Trigonal FeCuSbAs from first principles

FeCuSbAs was derived from CoCuSbAs (P3m1; itself made from NiAs by substitution) by replacing Co by Fe.

VASP relaxed the cell in PBEsol, with PBE PAW potentials (Fe, Cu, As, Sb), a 500 eV cutoff, Gaussian smearing of 0.1 eV. A copy was also relaxed with the machine-learned potential PET-OMat-S.

Computing times, on virtual CPUs of a shared server
Method | k-points | One run
PBEsol (VASP) | 12×12×8 | 3.8 min on 1 CPU
PET-OMat-S | n/a | under 1 s on 1 CPU
One run is the wall time to compute the 4-atom cell from scratch, at fixed geometry with those k-points, plus any analysis of its bands, orbitals and charges, which differs between methods.

The density of states is a broadened average over interpolated bands, and can be 20% or more from the value at the Fermi level itself. The properties listed below are for a state with no moment on Fe. The Fermi velocity is from interpolated bands, which at times puts it 10 to 20% too low.

{"space_group": "P3m1 (No. 156)", "abc_angstrom": [3.799, 3.799, 5.138], "angles": [90, 90, 120], "sites": [["Fe", "1a", 0, 0, 0.974], ["Cu", "1a", 0, 0, 0.5025], ["As", "1c", 0.6667, 0.3333, 0.7953], ["Sb", "1b", 0.3333, 0.6667, 0.2282]]}

Property | Method and value
Formation energy (eV/atom) | PBEsol gives −0.016, PET-OMat-S gives 0.038
Volume per atom (Å³) | PBEsol gives 16.05, PET-OMat-S gives 16.89
Bulk modulus (GPa) | PET-OMat-S gives 91
Density of states at E_F (states/eV per atom) | PBEsol gives 0.68
Mean Fermi velocity (10⁵ m/s) | PBEsol gives 3.6

It has no band gap in PBEsol, and the states at the Fermi level are mainly Fe d.

At 0 K, PET-OMat-S finds no imaginary vibration in a supercell of 32 atoms.